Relaxed structures: NaPO3

Biaxial strain was applied to NaPO3 in the (0001) plane. Positive strain is tensile. The atoms and the rest of the lattice relaxed, so that the only stress is the imposed one.

NaPO3 (R-3c), relaxed in r2SCAN (VASP):
{"group": "R-3c", "cell": {"a": 5.339, "c": 16.134}, "sites": [["Na", "6b", 0, 0, 0], ["O", "18e", 0, 0.277, 0.25], ["P", "6a", 0, 0, 0.25]]}

NaPO3 (R-3c), relaxed in PBE (GPAW):
{"group": "R-3c", "cell": {"a": 5.47, "c": 16.895}, "sites": [["Na", "6b", 0, 0, 0], ["O", "18e", 0, 0.2751, 0.25], ["P", "6a", 0, 0, 0.25]]}

NaPO3 (R-3c), -3% biaxial strain in the (0001) plane, relaxed in r2SCAN (VASP):
{"group": "R-3c", "cell": {"a": 5.179, "c": 16.552}, "sites": [["Na", "6b", 0, 0, 0], ["O", "18e", 0, 0.285, 0.25], ["P", "6a", 0, 0, 0.25]]}

NaPO3 (R-3c), -3% biaxial strain in the (0001) plane, relaxed in PBE (GPAW):
{"group": "R-3c", "cell": {"a": 5.306, "c": 17.312}, "sites": [["Na", "6b", 0, 0, 0], ["O", "18e", 0, 0.2832, 0.25], ["P", "6a", 0, 0, 0.25]]}

NaPO3 (R-3c), -1.5% biaxial strain in the (0001) plane, relaxed in r2SCAN (VASP):
{"group": "R-3c", "cell": {"a": 5.259, "c": 16.336}, "sites": [["Na", "6b", 0, 0, 0], ["O", "18e", 0, 0.2809, 0.75], ["P", "6a", 0, 0, 0.25]]}

NaPO3 (R-3c), -1.5% biaxial strain in the (0001) plane, relaxed in PBE (GPAW):
{"group": "R-3c", "cell": {"a": 5.388, "c": 17.088}, "sites": [["Na", "6b", 0, 0, 0], ["O", "18e", 0, 0.2791, 0.25], ["P", "6a", 0, 0, 0.25]]}

NaPO3 (R-3c), +1.5% biaxial strain in the (0001) plane, relaxed in r2SCAN (VASP):
{"group": "R-3c", "cell": {"a": 5.419, "c": 15.946}, "sites": [["Na", "6b", 0, 0, 0], ["O", "18e", 0, 0.2731, 0.75], ["P", "6a", 0, 0, 0.25]]}

NaPO3 (R-3c), +1.5% biaxial strain in the (0001) plane, relaxed in PBE (GPAW):
{"group": "R-3c", "cell": {"a": 5.552, "c": 16.73}, "sites": [["Na", "6b", 0, 0, 0], ["O", "18e", 0, 0.2712, 0.75], ["P", "6a", 0, 0, 0.25]]}

NaPO3 (R-3c), +3% biaxial strain in the (0001) plane, relaxed in r2SCAN (VASP):
{"group": "R-3c", "cell": {"a": 5.5, "c": 15.79}, "sites": [["Na", "6b", 0, 0, 0], ["O", "18e", 0, 0.2693, 0.75], ["P", "6a", 0, 0, 0.25]]}

NaPO3 (R-3c), +3% biaxial strain in the (0001) plane, relaxed in PBE (GPAW):
{"group": "R-3c", "cell": {"a": 5.634, "c": 16.592}, "sites": [["Na", "6b", 0, 0, 0], ["O", "18e", 0, 0.2674, 0.75], ["P", "6a", 0, 0, 0.25]]}

NaPO3 (R-3c), +3% biaxial strain in the (0001) plane, other dimensions held, relaxed in r2SCAN (VASP):
{"group": "R-3c", "cell": {"a": 5.5, "c": 16.136}, "sites": [["Na", "6b", 0, 0, 0], ["O", "18e", 0, 0.2694, 0.75], ["P", "6a", 0, 0, 0.25]]}

NaPO3 (R-3c), +3% biaxial strain in the (0001) plane, other dimensions held, relaxed in PBE (GPAW):
{"group": "R-3c", "cell": {"a": 5.634, "c": 16.895}, "sites": [["Na", "6b", 0, 0, 0], ["O", "18e", 0, 0.2674, 0.75], ["P", "6a", 0, 0, 0.25]]}
